Relaxed structures: MnS2

In MnS2, every S atom was replaced by O, Se or Te. Each began in the structure of MnS2, and the atoms and the lattice relaxed within its symmetry.

MnS2 (Fd-3m), spin-polarized, relaxed in PBE:
{"group": "Fd-3m", "origin": 2, "cell": {"a": 9.609}, "sites": [["Mn", "16d", 0, 0, 0.5], ["S", "32e", 0.0067, 0.0067, 0.7433]]}

MnSe2 (Fd-3m), spin-polarized, relaxed in PBE:
{"group": "Fd-3m", "origin": 2, "cell": {"a": 10.124}, "sites": [["Mn", "16d", 0, 0, 0.5], ["Se", "32e", 0.0052, 0.0052, 0.7448]]}

MnSe2 (Fd-3m), held on the lattice of MnS2, spin-polarized, relaxed in PBE:
{"group": "Fd-3m", "origin": 2, "cell": {"a": 9.609}, "sites": [["Mn", "16d", 0, 0, 0.5], ["Se", "32e", 0.0022, 0.0022, 0.2478]]}
